Relaxed structures: In3AlGa2S3Se3

In In3AlGa2S3Se3, every In atom was replaced by Li, Ag, Au or Tl. Each began in the structure of In3AlGa2S3Se3, and the atoms and the lattice relaxed within its symmetry.

In3AlGa2S3Se3 (Cm), relaxed in r2SCAN+D3(BJ) (our DFT code):
{"group": "Cm", "cell": {"a": 6.559, "b": 11.361, "c": 8.459, "beta": 104.99}, "sites": [["Al", "2a", 0.1738, 0.5, 0.0211], ["Ga", "4b", 0.1664, 0.1666, 0.9989], ["In", "2a", 0.0648, 0.5, 0.6957], ["In", "4b", 0.0596, 0.1668, 0.6785], ["S", "2a", 0.0413, 0, 0.1229], ["S", "4b", 0.041, 0.3332, 0.1228], ["Se", "2a", 0.3324, 0.5, 0.5138], ["Se", "4b", 0.3404, 0.164, 0.5134]]}

In3AlGa2S3Se3 (Cm), relaxed in rVV10 (our DFT code):
{"group": "Cm", "cell": {"a": 6.705, "b": 11.614, "c": 8.432, "beta": 105.39}, "sites": [["Al", "2a", 0.1761, 0.5, 0.0285], ["Ga", "4b", 0.1671, 0.1667, 0.001], ["In", "2a", 0.0648, 0.5, 0.6972], ["In", "4b", 0.0579, 0.1671, 0.6724], ["S", "2a", 0.0406, 0, 0.1287], ["S", "4b", 0.0443, 0.3344, 0.1291], ["Se", "2a", 0.3283, 0.5, 0.508], ["Se", "4b", 0.3393, 0.1628, 0.5067]]}

In3AlGa2S3Se3 (Cm), relaxed in LDA (CP2K):
{"group": "Cm", "cell": {"a": 6.495, "b": 11.248, "c": 8.279, "beta": 105.17}, "sites": [["Al", "2a", 0.1593, 0.5, 0.9778], ["Ga", "4b", 0.1663, 0.1667, 0.9992], ["In", "2a", 0.2695, 0.5, 0.3065], ["In", "4b", 0.2742, 0.1669, 0.3232], ["S", "2a", 0.2893, 0, 0.8704], ["S", "4b", 0.2904, 0.3329, 0.8703], ["Se", "2a", 0.0032, 0.5, 0.4926], ["Se", "4b", 0.4951, 0.3361, 0.4933]]}

Ag3AlGa2S3Se3 (Cm), unstable to distortion according to a learned potential, relaxed in rVV10 (our DFT code):
{"group": "Cm", "cell": {"a": 6.82, "b": 10.395, "c": 8.402, "beta": 109.06}, "sites": [["Ag", "2a", 0.1496, 0.5, 0.7323], ["Ag", "4b", 0.1133, 0.2017, 0.6632], ["Al", "2a", 0.2083, 0.5, 0.1961], ["Ga", "4b", 0.1299, 0.1884, 0.9695], ["S", "2a", 0.4165, 0.5, 0.0215], ["S", "4b", 0.0098, 0.3192, 0.153], ["Se", "2a", 0.3675, 0.5, 0.5013], ["Se", "4b", 0.3395, 0.1189, 0.479]]}

Au3AlGa2S3Se3 (Cm), unstable to distortion according to a learned potential, relaxed in rVV10 (our DFT code):
{"group": "Cm", "cell": {"a": 6.146, "b": 10.741, "c": 8.672, "beta": 102.34}, "sites": [["Al", "2a", 0.0948, 0.5, 0.0291], ["Au", "2a", 0.242, 0.5, 0.6124], ["Au", "4b", 0.2694, 0.2415, 0.7138], ["Ga", "4b", 0.0904, 0.1867, 0.9624], ["S", "2a", 0.4724, 0.5, 0.0696], ["S", "4b", 0.4653, 0.1691, 0.1364], ["Se", "2a", 0.4239, 0, 0.7454], ["Se", "4b", 0.4814, 0.3833, 0.4494]]}

Tl3AlGa2S3Se3 (Cm), relaxed in rVV10 (our DFT code):
{"group": "Cm", "cell": {"a": 6.8, "b": 11.773, "c": 8.377, "beta": 105.73}, "sites": [["Al", "2a", 0.1819, 0.5, 0.0448], ["Ga", "4b", 0.1679, 0.1665, 0.0042], ["S", "2a", 0.041, 0, 0.1301], ["S", "4b", 0.0445, 0.3343, 0.1293], ["Se", "2a", 0.3181, 0.5, 0.4964], ["Se", "4b", 0.3391, 0.1597, 0.4967], ["Tl", "2a", 0.0692, 0.5, 0.7098], ["Tl", "4b", 0.0569, 0.1669, 0.6697]]}

Tl3AlGa2S3Se3 (Cm), relaxed in LDA (CP2K):
{"group": "Cm", "cell": {"a": 6.575, "b": 11.388, "c": 8.202, "beta": 105.53}, "sites": [["Al", "2a", 0.178, 0.5, 0.0328], ["Ga", "4b", 0.1681, 0.1664, 0.0045], ["S", "2a", 0.045, 0, 0.1311], ["S", "4b", 0.0431, 0.3326, 0.1303], ["Se", "2a", 0.3222, 0.5, 0.4967], ["Se", "4b", 0.3372, 0.1618, 0.4974], ["Tl", "2a", 0.0672, 0.5, 0.7027], ["Tl", "4b", 0.0589, 0.1668, 0.6764]]}

Li3AlGa2S3Se3 (Cm), held on the lattice of In3AlGa2S3Se3, relaxed in r2SCAN+D3(BJ) (our DFT code):
{"group": "Cm", "cell": {"a": 6.56, "b": 11.362, "c": 8.455, "beta": 104.96}, "sites": [["Al", "2a", 0.3158, 0.5, 0.1707], ["Ga", "4b", 0.2855, 0.1673, 0.9724], ["Li", "2a", 0.4429, 0, 0.5853], ["Li", "4b", 0.3937, 0.3358, 0.5887], ["S", "2a", 0.137, 0, 0.0817], ["S", "4b", 0.1526, 0.3188, 0.1006], ["Se", "2a", 0.2344, 0.5, 0.425], ["Se", "4b", 0.2666, 0.1624, 0.6973]]}

Li3AlGa2S3Se3 (Cm), held on the lattice of In3AlGa2S3Se3, relaxed in rVV10 (our DFT code):
{"group": "Cm", "cell": {"a": 6.707, "b": 11.616, "c": 8.423, "beta": 105.35}, "sites": [["Al", "2a", 0.3185, 0.5, 0.1705], ["Ga", "4b", 0.2876, 0.1681, 0.9731], ["Li", "2a", 0.4356, 0, 0.5767], ["Li", "4b", 0.3915, 0.3354, 0.5882], ["S", "2a", 0.1412, 0, 0.0899], ["S", "4b", 0.1574, 0.3187, 0.1063], ["Se", "2a", 0.2326, 0.5, 0.4283], ["Se", "4b", 0.2631, 0.1615, 0.69]]}
